Relaxed structures: PtTe2

In PtTe2, one Te atom in 18 was replaced by Ge or Sn. All runs used one cell of 27 atoms, in which the atoms and the lattice relaxed.

PtTe2 (P-3m1), relaxed in r2SCAN+D3(BJ)-ATM:
{"group": "P-3m1", "cell": {"a": 4.041, "c": 5.345}, "sites": [["Pt", "1a", 0, 0, 0], ["Te", "2d", "1/3", "2/3", 0.2548]]}

PtTe2 (P-3m1), relaxed in HISS:
{"group": "P-3m1", "cell": {"a": 4.006, "c": 5.577}, "sites": [["Pt", "1a", 0, 0, 0], ["Te", "2d", "1/3", "2/3", 0.2421]]}

Ge substituting for Te in PtTe2 (P-3m1), 1 in 18, relaxed in r2SCAN:
{"group": "R3m", "cell": {"a": 12.123, "c": 16.267}, "sites": [["Ge", "3a", 0, 0, 0.7097], ["Pt", "9b", 0.2213, 0.1107, 0.7773], ["Pt", "9b", 0.2216, 0.1108, 0.4444], ["Pt", "9b", 0.2219, 0.4437, 0.7755], ["Te", "3a", 0, 0, 0.0248], ["Te", "3a", 0, 0, 0.361], ["Te", "9b", 0.1074, 0.2148, 0.5324], ["Te", "9b", 0.1098, 0.2196, 0.8584], ["Te", "9b", 0.1107, 0.2214, 0.1929], ["Te", "18c", 0.0031, 0.3343, 0.3603]]}

Ge substituting for Te in PtTe2 (P-3m1), 1 in 18, relaxed in PBEsol:
{"group": "R3m", "cell": {"a": 12.094, "c": 15.266}, "sites": [["Ge", "3a", 0, 0, 0.0342], ["Pt", "9b", 0.2214, 0.1107, 0.1105], ["Pt", "9b", 0.2218, 0.4437, 0.1095], ["Pt", "9b", 0.2218, 0.1109, 0.7776], ["Te", "3a", 0, 0, 0.3546], ["Te", "3a", 0, 0, 0.6899], ["Te", "9b", 0.1073, 0.2147, 0.8702], ["Te", "9b", 0.1095, 0.219, 0.1962], ["Te", "9b", 0.1108, 0.2217, 0.5311], ["Te", "18c", 0.0028, 0.3345, 0.6894]]}

Ge substituting for Te in PtTe2 (P-3m1), 1 in 18, relaxed in r2SCAN+D3(BJ)-ATM:
{"group": "R3m", "cell": {"a": 12.096, "c": 15.735}, "sites": [["Ge", "3a", 0, 0, 0.0373], ["Pt", "9b", 0.221, 0.1105, 0.1103], ["Pt", "9b", 0.2217, 0.1108, 0.778], ["Pt", "9b", 0.2219, 0.4437, 0.1091], ["Te", "3a", 0, 0, 0.3557], ["Te", "3a", 0, 0, 0.692], ["Te", "9b", 0.1072, 0.2145, 0.8688], ["Te", "9b", 0.1095, 0.219, 0.1942], ["Te", "9b", 0.1106, 0.2213, 0.5292], ["Te", "18c", 0.003, 0.3344, 0.6911]]}

Ge substituting for Te in PtTe2 (P-3m1), 1 in 18, relaxed in HSE06:
{"group": "R3m", "cell": {"a": 12.092, "c": 15.912}, "sites": [["Ge", "3a", 0, 0, 0.0396], ["Pt", "9b", 0.2218, 0.1109, 0.7779], ["Pt", "9b", 0.2219, 0.4438, 0.109], ["Pt", "9b", 0.2222, 0.1111, 0.1108], ["Te", "3a", 0, 0, 0.3575], ["Te", "3a", 0, 0, 0.6942], ["Te", "9b", 0.1071, 0.2141, 0.8666], ["Te", "9b", 0.1095, 0.219, 0.192], ["Te", "9b", 0.1107, 0.2214, 0.527], ["Te", "18c", 0.0029, 0.3343, 0.6931]]}

Ge substituting for Te in PtTe2 (P-3m1), 1 in 18, relaxed in HISS:
{"group": "R3m", "cell": {"a": 12.033, "c": 16.272}, "sites": [["Ge", "3a", 0, 0, 0.7087], ["Pt", "9b", 0.2216, 0.1108, 0.4448], ["Pt", "9b", 0.222, 0.444, 0.7756], ["Pt", "9b", 0.222, 0.4441, 0.4441], ["Te", "3a", 0, 0, 0.0262], ["Te", "3a", 0, 0, 0.3636], ["Te", "9b", 0.1072, 0.2144, 0.5313], ["Te", "9b", 0.1096, 0.2193, 0.8562], ["Te", "9b", 0.1108, 0.2216, 0.1915], ["Te", "18c", 0.0026, 0.334, 0.3619]]}

Sn substituting for Te in PtTe2 (P-3m1), 1 in 18, relaxed in r2SCAN:
{"group": "R3m", "cell": {"a": 12.155, "c": 16.187}, "sites": [["Pt", "9b", 0.2213, 0.1107, 0.7808], ["Pt", "9b", 0.2214, 0.4429, 0.7755], ["Pt", "9b", 0.222, 0.444, 0.1097], ["Sn", "3a", 0, 0, 0.0216], ["Te", "3a", 0, 0, 0.3592], ["Te", "3a", 0, 0, 0.6973], ["Te", "9b", 0.1075, 0.2149, 0.8689], ["Te", "9b", 0.1088, 0.2176, 0.1896], ["Te", "9b", 0.1103, 0.2206, 0.5281], ["Te", "18c", 0.0008, 0.3319, 0.694]]}

Sn substituting for Te in PtTe2 (P-3m1), 1 in 18, relaxed in PBEsol:
{"group": "R3m", "cell": {"a": 12.125, "c": 15.339}, "sites": [["Pt", "9b", 0.2211, 0.4423, 0.7774], ["Pt", "9b", 0.2217, 0.1109, 0.7787], ["Pt", "9b", 0.2219, 0.4438, 0.1101], ["Sn", "3a", 0, 0, 0.0209], ["Te", "3a", 0, 0, 0.3558], ["Te", "3a", 0, 0, 0.6914], ["Te", "9b", 0.1075, 0.215, 0.8704], ["Te", "9b", 0.1093, 0.2185, 0.1952], ["Te", "9b", 0.1107, 0.2214, 0.5315], ["Te", "18c", 0.0017, 0.3334, 0.6903]]}

Sn substituting for Te in PtTe2 (P-3m1), 1 in 18, relaxed in r2SCAN+D3(BJ)-ATM:
{"group": "R3m", "cell": {"a": 12.127, "c": 15.775}, "sites": [["Pt", "9b", 0.2214, 0.1107, 0.7801], ["Pt", "9b", 0.2215, 0.443, 0.776], ["Pt", "9b", 0.222, 0.444, 0.1099], ["Sn", "3a", 0, 0, 0.0202], ["Te", "3a", 0, 0, 0.3571], ["Te", "3a", 0, 0, 0.6945], ["Te", "9b", 0.1073, 0.2146, 0.8704], ["Te", "9b", 0.109, 0.2179, 0.1924], ["Te", "9b", 0.1104, 0.2208, 0.5302], ["Te", "18c", 0.0008, 0.3353, 0.3586]]}

Sn substituting for Te in PtTe2 (P-3m1), 1 in 18, relaxed in HSE06:
{"group": "R3m", "cell": {"a": 12.121, "c": 15.908}, "sites": [["Pt", "9b", 0.221, 0.442, 0.7764], ["Pt", "9b", 0.2216, 0.1108, 0.7802], ["Pt", "9b", 0.222, 0.444, 0.1097], ["Sn", "3a", 0, 0, 0.0221], ["Te", "3a", 0, 0, 0.3586], ["Te", "3a", 0, 0, 0.6965], ["Te", "9b", 0.107, 0.2141, 0.8686], ["Te", "9b", 0.1089, 0.2179, 0.1905], ["Te", "9b", 0.1103, 0.2206, 0.5282], ["Te", "18c", 0.0009, 0.3353, 0.3604]]}

Sn substituting for Te in PtTe2 (P-3m1), 1 in 18, relaxed in HISS:
{"group": "R3m", "cell": {"a": 12.065, "c": 16.219}, "sites": [["Pt", "9b", 0.2208, 0.4415, 0.4425], ["Pt", "9b", 0.2214, 0.1107, 0.4475], ["Pt", "9b", 0.2221, 0.4442, 0.7762], ["Sn", "3a", 0, 0, 0.69], ["Te", "3a", 0, 0, 0.027], ["Te", "3a", 0, 0, 0.3663], ["Te", "9b", 0.1072, 0.2144, 0.5339], ["Te", "9b", 0.1089, 0.2178, 0.8544], ["Te", "9b", 0.1103, 0.2207, 0.193], ["Te", "18c", 0.0004, 0.3317, 0.3624]]}
